Relaxed structures: MnFeAl4

In MnFeAl4, one Mn atom in 4 was replaced by Ni or Cu. All runs used one cell of 24 atoms, in which the atoms and the lattice relaxed.

Ni substituting for Mn in MnFeAl4 (P4/mmm), 1 in 4, spin-polarized, relaxed in PBEsol:
{"group": "I4/mmm", "cell": {"a": 5.992, "c": 16.975}, "sites": [["Al", "4e", 0, 0, 0.1767], ["Al", "4e", 0, 0, 0.327], ["Al", "8g", 0, 0.5, 0.1735], ["Al", "16m", 0.2494, 0.2494, 0.0776], ["Fe", "8f", 0.25, 0.25, 0.25], ["Mn", "2b", 0, 0, 0.5], ["Mn", "4c", 0, 0.5, 0], ["Ni", "2a", 0, 0, 0]]}

Cu substituting for Mn in MnFeAl4 (P4/mmm), 1 in 4, spin-polarized, relaxed in PBEsol:
{"group": "I4/mmm", "cell": {"a": 6.019, "c": 16.96}, "sites": [["Al", "4e", 0, 0, 0.1763], ["Al", "4e", 0, 0, 0.3259], ["Al", "8g", 0, 0.5, 0.1733], ["Al", "16m", 0.2463, 0.2463, 0.4217], ["Cu", "2a", 0, 0, 0], ["Fe", "8f", 0.25, 0.25, 0.25], ["Mn", "2b", 0, 0, 0.5], ["Mn", "4c", 0, 0.5, 0]]}
